Relaxed structures: TaNi4Ga

Films of TaNi4Ga with (010) faces were cut to different thicknesses. Each has the bulk's composition, and bare surfaces. Indices refer to the conventional cell of the ordered crystal (C2/m). The in-plane lattice was held at the bulk's, and all atoms relaxed.

The (010) surface of TaNi4Ga (C2/m), 3.9 Å film, relaxed in r2SCAN:
6
Lattice="4.3713 0.0176 0 -1.058 4.2403 0 0 0 15.6157" pbc="T T F"
Ni 0 0 6.552
Ni 1.657 2.129 6.553
Ga 2.186 0.009 7.808
Ta -0.529 2.12 7.808
Ni 0 0 9.064
Ni 1.657 2.129 9.063

The (010) surface of TaNi4Ga (C2/m), 3.9 Å film, relaxed in PBEsol:
6
Lattice="4.3685 0.0001 0 -1.0742 4.2344 0 0 0 15.6157" pbc="T T F"
Ni 0 0 6.559
Ni 1.647 2.117 6.559
Ga 2.184 0 7.808
Ta -0.537 2.117 7.808
Ni 0 0 9.057
Ni 1.647 2.117 9.057

The (010) surface of TaNi4Ga (C2/m), 7.8 Å film, relaxed in r2SCAN:
12
Lattice="4.3708 0.0174 0 -1.058 4.2408 0 0 0 19.5025" pbc="T T F"
Ni 0 0 6.568
Ni 1.656 2.129 6.597
Ga 2.185 0.009 7.709
Ta -0.529 2.12 7.864
Ni 0 0 9.105
Ni 1.656 2.129 9.173
Ni 2.185 0.009 10.329
Ni -0.529 2.12 10.397
Ta 0 0 11.638
Ga 1.656 2.129 11.794
Ni 2.185 0.009 12.906
Ni -0.529 2.12 12.934

The (010) surface of TaNi4Ga (C2/m), 7.8 Å film, relaxed in PBEsol:
12
Lattice="4.368 0 0 -1.0742 4.2349 0 0 0 19.5025" pbc="T T F"
Ni 0 0 6.586
Ni 1.647 2.117 6.613
Ga 2.184 0 7.723
Ta -0.537 2.117 7.869
Ni 0 0 9.114
Ni 1.647 2.117 9.175
Ni 2.184 0 10.328
Ni -0.537 2.117 10.388
Ta 0 0 11.634
Ga 1.647 2.117 11.779
Ni 2.184 0 12.89
Ni -0.537 2.117 12.917

The (010) surface of TaNi4Ga (C2/m), 15.5 Å film, relaxed in r2SCAN:
24
Lattice="4.3708 0.0174 0 -1.058 4.2408 0 0 0 27.2762" pbc="T T F"
Ni 0 0 6.54
Ni 1.656 2.129 6.558
Ga 2.185 0.009 7.694
Ta -0.529 2.12 7.837
Ni 0 0 9.09
Ni 1.656 2.129 9.123
Ni 2.185 0.009 10.348
Ni -0.529 2.12 10.386
Ta 0 0 11.684
Ga 1.656 2.129 11.689
Ni 2.185 0.009 12.995
Ni -0.529 2.12 12.979
Ni 0 0 14.297
Ni 1.656 2.129 14.282
Ga 2.185 0.009 15.587
Ta -0.529 2.12 15.592
Ni 0 0 16.89
Ni 1.656 2.129 16.928
Ni 2.185 0.009 18.153
Ni -0.529 2.12 18.186
Ta 0 0 19.439
Ga 1.656 2.129 19.582
Ni 2.185 0.009 20.718
Ni -0.529 2.12 20.736

The (010) surface of TaNi4Ga (C2/m), 15.5 Å film, relaxed in PBEsol:
24
Lattice="4.368 0 0 -1.0742 4.2349 0 0 0 27.2762" pbc="T T F"
Ni 0 0 6.579
Ni 1.647 2.117 6.596
Ga 2.184 0 7.731
Ta -0.537 2.117 7.863
Ni 0 0 9.119
Ni 1.647 2.117 9.148
Ni 2.184 0 10.368
Ni -0.537 2.117 10.4
Ta 0 0 11.696
Ga 1.647 2.117 11.7
Ni 2.184 0 12.999
Ni -0.537 2.117 12.985
Ni 0 0 14.291
Ni 1.647 2.117 14.277
Ga 2.184 0 15.576
Ta -0.537 2.117 15.581
Ni 0 0 16.876
Ni 1.647 2.117 16.908
Ni 2.184 0 18.128
Ni -0.537 2.117 18.158
Ta 0 0 19.413
Ga 1.647 2.117 19.546
Ni 2.184 0 20.681
Ni -0.537 2.117 20.698
